ZrW2Mo3N6 (P312)

The starting structure is that of MoN (P6_3/mmc), with 1/3 of the Mo replaced by W and 1/6 of the Mo replaced by Zr in one ordered arrangement.

The geometry is from PBEsol (VASP, 520 eV cutoff) under symmetry constraints. Values from the machine-learned potential MACE-MPA-0 and MS-PBEl (VASP) follow a separate relaxation.

Computing times, on virtual CPUs of a shared Intel Xeon server
Method | k-points | One run
PBEsol (VASP) | 8×8×6 | not given
r2SCAN (Quantum ESPRESSO) | 8×8×6 | 10 min on 16 CPUs
MS-PBEl (VASP) | 8×8×6 | not given
sX-LDA (VASP) | 4×4×3 | not given
HSE06 (VASP) | 4×4×3 | not given
MACE-MPA-0 | n/a | under 1 s on 1 CPU
PBEsol+DMFT (w2dynamics) | 10×10×8 | not given
One run is the wall time to compute the 12-atom cell from scratch, at fixed geometry with those k-points, plus any analysis of its bands, orbitals and charges, which differs between methods. DMFT's k-points and times are for primitive cells, which can have fewer atoms, and one run covers its bands and all the iterations of its loop.

A machine-learned potential finds that this structure, once disturbed, distorts and gains at least 6 meV per atom. MS-PBEl is a meta-GGA “made simple”, meant for molecules on metals. The density of states is a broadened average over interpolated bands, and can be 20% or more from the value at the Fermi level itself.

data_ZrW2Mo3N6
_symmetry_space_group_name_H-M 'P312'
_symmetry_Int_Tables_number 149
_cell_length_a 4.969
_cell_length_b 4.969
_cell_length_c 5.719
_cell_angle_alpha 90
_cell_angle_beta 90
_cell_angle_gamma 120
loop_
_atom_site_label
_atom_site_fract_x
_atom_site_fract_y
_atom_site_fract_z
N1 0.3432 0.0054 0.2552
Zr1 0 0 0
Mo1 0 0 0.5
Mo2 0.3333 0.6667 0
Mo3 0.3333 0.6667 0.5
W1 0.6667 0.3333 0
W2 0.6667 0.3333 0.5

Property | Method and value
Formation energy (eV/atom) | PBEsol gives −0.725, MACE-MPA-0 gives −0.452, MS-PBEl gives −0.357
Volume per atom (Å³) | PBEsol gives 10.19, MACE-MPA-0 gives 10.38, MS-PBEl gives 10.37
Bulk modulus (GPa) | MACE-MPA-0 gives 371
Density of states within 0.4 eV of E_F (states/eV per atom) | PBEsol gives 0.44, MS-PBEl gives 0.44

It has no band gap in PBEsol, and the states at the Fermi level are mainly Mo d and W d. Dynamical mean-field theory (PBEsol+DMFT in w2dynamics; U = 3.7 eV and J = 0.53 eV on Mo d; a static U of 6 eV on N p) describes the paramagnet at 600 K. Such results depend on U and J, and some true Mott insulators stay metals. The paramagnet is a Fermi liquid. It has a mass enhancement of 1.1 and no large unscreened d moment.

At 0 K, MACE-MPA-0 finds no imaginary vibration in a supercell of 48 atoms.